Relaxed structures: PtPd3Sb

One point defect at a time was put into PtPd3Sb: Sb vacancy; Pt vacancy. The perfect cell has 30 atoms. Its lattice was held, and the atoms relaxed.

PtPd3Sb (C2/m), relaxed in PBEsol:
{"group": "C2/m", "cell": {"a": 8.971, "b": 4.034, "c": 8.811, "beta": 95.57}, "sites": [["Pd", "4i", 0.1477, 0, 0.0413], ["Pd", "4i", 0.1535, 0.5, 0.546], ["Pd", "4i", 0.2307, 0.5, 0.2511], ["Pt", "4i", 0.0417, 0, 0.3526], ["Sb", "4i", 0.0696, 0.5, 0.8282]]}

A neutral Sb vacancy in PtPd3Sb (C2/m), 30-atom cell, relaxed in PBEsol:
29
Lattice="-4.4796 -6.0517 -0.231 -4.4796 6.0517 -0.231 1.3061 0 -8.7142" pbc="T T T"
Pd -6.336 0 -8.801
Pd -1.912 -2.044 -8.444
Pd -1.912 2.044 -8.444
Sb -3.987 -3.94 -7.468
Sb -3.987 3.94 -7.468
Pd -5.841 -1.95 -6.925
Pd -5.841 1.95 -6.925
Pd -1.455 0 -6.577
Pt -7.709 0 -6.176
Pt -3.261 -1.945 -5.883
Pt -3.261 1.945 -5.883
Pd -5.08 0 -5.167
Pd -5.16 -4.009 -5.064
Pd -5.16 4.009 -5.064
Pd -2.513 -4.029 -4.174
Pd -2.513 4.029 -4.174
Pd -2.549 0 -4.044
Pt -4.382 -1.984 -3.313
Pt -4.382 1.984 -3.313
Pt 0.057 0 -3.151
Pd -6.269 0 -2.639
Pd -1.741 -2.001 -2.236
Pd -1.741 2.001 -2.236
Sb -3.615 -4.044 -1.741
Sb -3.615 4.044 -1.741
Sb -3.808 0 -1.466
Pd -5.736 -1.957 -0.669
Pd -5.736 1.957 -0.669
Pd -1.319 0 -0.311

A neutral Pt vacancy in PtPd3Sb (C2/m), 30-atom cell, relaxed in PBEsol:
29
Lattice="-4.4796 -6.0517 -0.231 -4.4796 6.0517 -0.231 1.3061 0 -8.7142" pbc="T T T"
Pd -6.375 0 -8.782
Pd -1.906 -2.003 -8.474
Pd -1.906 2.003 -8.474
Sb -4.024 0 -7.487
Sb -3.98 -4.108 -7.443
Sb -3.98 4.108 -7.443
Pd -5.93 -1.998 -6.868
Pd -5.93 1.998 -6.868
Pd -1.34 0 -6.601
Pt -3.262 -2.008 -5.866
Pt -3.262 2.008 -5.866
Pd -5.13 -4.031 -5.067
Pd -5.167 0 -5.081
Pd -5.13 4.031 -5.067
Pd -2.538 -4.06 -4.146
Pd -2.496 0 -4.129
Pd -2.538 4.06 -4.146
Pt -4.411 -2.007 -3.341
Pt -4.411 2.007 -3.341
Pt 0.096 0 -3.116
Pd -6.224 0 -2.548
Pd -1.747 -2.012 -2.305
Pd -1.747 2.012 -2.305
Sb -3.638 -4.023 -1.705
Sb -3.632 0 -1.699
Sb -3.638 4.023 -1.705
Pd -5.758 -2.052 -0.634
Pd -5.758 2.052 -0.634
Pd -1.289 0 -0.408
